Ca4Fe3C5 (C2/m)

The starting structure is that of Ca4Ni3C5 (C2/m), with Ni replaced by Fe.

Method
VASP relaxed the atoms and the lattice in PBE, with PBE PAW potentials (C, Ca_pv, Fe_pv), a 520 eV cutoff, Gaussian smearing of 0.1 eV and 8×8×3 k-points along the computed cell's own vectors. The spins are collinear and spin–orbit coupling is left out, so no moment has an orbital part. An atom's moment is the part within a sphere round it, so the atoms' moments needn't add up to the cell's. In a test, such moments on V to Ni lay typically 0.2 to 0.4 μB from measured ordered moments. In a test, a search of spin orders like the one below ended with antiparallel spins for three in four known antiferromagnets, and with parallel ones for seven in eight ferromagnets.

Computing times, on virtual CPUs of a shared Intel Xeon server
Method | k-points | Work | Runs | Total CPU time
PBE (VASP) | 8×8×3 | 1 cell of 12 atoms, relaxed | 7 | 25 h
A total includes any relaxation, mostly from another method's geometry, and further runs for band edges, spin states, other properties or references, whose cells and meshes can differ.

A machine-learned potential finds that the relaxed structure, once disturbed, distorts and gains about 44 meV per atom or more. The PBE formation energy is against the pure elements, each relaxed by the same method, and has no fitted corrections. In a test on known compounds, such values lay typically 0.05 eV per atom from measured enthalpies, and over 0.18 in one case of ten. It doesn't show whether the crystal is stable against other compounds.

Structure
The crystal is monoclinic (C2/m). Its 12-atom cell in POSCAR format:
Ca4Fe3C5
1.0
5.6482 -1.8407 0.0264
5.6482 1.8407 0.0264
-3.7724 0 9.2395
C Ca Fe
5 4 3
Direct
0.6026 0.6026 0.6881
0.5 0.5 0
0.3264 0.3264 0.3892
0.6736 0.6736 0.6108
0.3974 0.3974 0.3119
0.8958 0.8958 0.5961
0.259 0.259 0.8355
0.741 0.741 0.1645
0.1042 0.1042 0.4039
0.4598 0.4598 0.1623
0 0 0
0.5402 0.5402 0.8377

Spin moments in μB, in the same order of atoms:
PBE: −0.03 −0.09 0.01 0.01 −0.03 −0.06 −0.10 −0.10 −0.06 1.63 1.82 1.63

Results
Net spin moment of the 12-atom cell: PBE gives 4.35 μB
Formation energy: PBE gives 0.000 eV/atom
Volume: PBE gives 16.04 Å³ per atom

In PBE the state given has parallel spins, and no gap or one of under 0.1 eV. Its spins started with sizes of 3 μB on Fe. The crystal was first relaxed from a start with parallel spins, and two other patterns of signs were then tried at that geometry. The first state is the one given. The nearest other had antiparallel spins that cancel, and lay 4 meV per atom of Fe above it. So small a difference leaves the true order open. The relaxation kept the symmetry of the atoms and their starting spins. Any distortions of under 0.02 Å were then averaged out.